Monoclinic K2V2O5F2 from first principles

The starting structure is that of K2P2O5F2 (C2/c), with P replaced by V.

Method
VASP relaxed the atoms and the lattice in PBE+U, with PBE PAW potentials (O, F, K_sv, V_pv), a 520 eV cutoff, Gaussian smearing of 0.05 eV, U = 3.25 eV on V d and 4×4×3 k-points along the computed cell's own vectors. r2SCAN was run once at that geometry, with no U, from the same starting spins. The spins are collinear and spin–orbit coupling is left out, so no moment has an orbital part. An atom's moment is the part within a sphere round it, so the atoms' moments needn't add up to the cell's.

Computing times, on virtual CPUs of a shared Intel Xeon server
Method | k-points | Work | Runs | Total CPU time
PBE+U (VASP) | 4×4×3 | 1 cell of 22 atoms, relaxed | 4 | 3.5 h
r2SCAN (VASP) | 4×4×3 | 1 cell of 22 atoms, fixed geometry | 1 | 2.2 h
A total includes any relaxation, mostly from another method's geometry, and further runs for band edges, spin states, other properties or references, whose cells and meshes can differ.

The PBE+U formation energy is against the pure elements, each relaxed by the same method but with no U on V. It includes the fitted corrections of Wang et al. (2021) that the Materials Project uses: −0.687 eV for each O, −0.462 eV for each F and −1.700 eV for each V. In a test on known compounds, such values lay typically 0.05 eV per atom from measured enthalpies, and over 0.18 in one case of ten. It doesn't show whether the crystal is stable against other compounds.

Structure
The crystal is monoclinic (C2/c). Its 22-atom cell in JSON:
{"lattice_angstrom": [[6.8085, -3.8909, 0.0111], [6.8085, 3.8909, 0.0111], [-0.0828, 0.0, 7.5542]], "species": ["O", "O", "O", "O", "O", "O", "O", "O", "O", "O", "F", "F", "F", "F", "K", "K", "K", "K", "V", "V", "V", "V"], "fractional": [[0.2451, 0.6223, 0.4566], [0.7549, 0.3777, 0.5434], [0.8872, 0.1128, 0.25], [0.3777, 0.7549, 0.0434], [0.6223, 0.2451, 0.9566], [0.4776, 0.88, 0.7529], [0.5224, 0.12, 0.2471], [0.12, 0.5224, 0.7471], [0.88, 0.4776, 0.2529], [0.1128, 0.8872, 0.75], [0.8261, 0.8345, 0.5327], [0.1739, 0.1655, 0.4673], [0.8345, 0.8261, 0.0327], [0.1655, 0.1739, 0.9673], [0.4946, 0.2207, 0.6115], [0.5054, 0.7793, 0.3885], [0.2207, 0.4946, 0.1115], [0.7793, 0.5054, 0.8885], [0.0787, 0.7119, 0.6193], [0.7119, 0.0787, 0.1193], [0.9213, 0.2881, 0.3807], [0.2881, 0.9213, 0.8807]]}

Spin moments in μB, in the same order of atoms:
PBE+U: 0.00 0.00 0.00 0.00 0.00 0.00 0.00 0.00 0.00 0.00 0.00 0.00 0.00 0.00 0.00 0.00 0.00 0.00 0.00 0.00 0.00 0.00
r2SCAN: 0.00 0.00 0.00 0.00 0.00 0.00 0.00 0.00 0.00 0.00 0.00 0.00 0.00 0.00 0.00 0.00 0.00 0.00 0.00 0.00 0.00 0.00

Results
Net spin moment of the 22-atom cell: PBE+U gives 0.00 μB, r2SCAN gives 0.01 μB
Formation energy: PBE+U gives −2.598 eV/atom
Volume: PBE+U gives 18.19 Å³ per atom

In PBE+U the state given has no atom with a moment of 0.1 μB or more, and a gap at the computed k-points. Its spins started with sizes of 3 μB on V. The crystal was first relaxed from a start with parallel spins, and two other patterns of signs were then tried at that geometry. Both ended with much the same moments as the first. An order that wasn't tried may lie lower. The relaxation kept the symmetry of the atoms and their starting spins. Any distortions of under 0.02 Å were then averaged out.